Relaxed structures: SiGe

Hydrostatic pressure was applied to SiGe. The atoms and the lattice relaxed at each pressure.

SiGe (P3m1), at 2 GPa, relaxed in PBEsol (GPAW):
{"group": "P3m1", "cell": {"a": 3.893, "c": 12.758}, "sites": [["Ge", "1a", 0, 0, 0.9107], ["Ge", "1b", "1/3", "2/3", 0.3443], ["Ge", "1c", "2/3", "1/3", 0.6517], ["Ge", "1c", "2/3", "1/3", 0.8436], ["Si", "1a", 0, 0, 0.0976], ["Si", "1a", 0, 0, 0.4072], ["Si", "1a", 0, 0, 0.5895], ["Si", "1b", "1/3", "2/3", 0.1554]]}

SiGe (P3m1), at 4 GPa, relaxed in PBEsol (GPAW):
{"group": "P3m1", "cell": {"a": 3.865, "c": 12.669}, "sites": [["Ge", "1a", 0, 0, 0.9108], ["Ge", "1b", "1/3", "2/3", 0.3442], ["Ge", "1c", "2/3", "1/3", 0.6518], ["Ge", "1c", "2/3", "1/3", 0.8435], ["Si", "1a", 0, 0, 0.0976], ["Si", "1a", 0, 0, 0.4072], ["Si", "1a", 0, 0, 0.5895], ["Si", "1b", "1/3", "2/3", 0.1554]]}
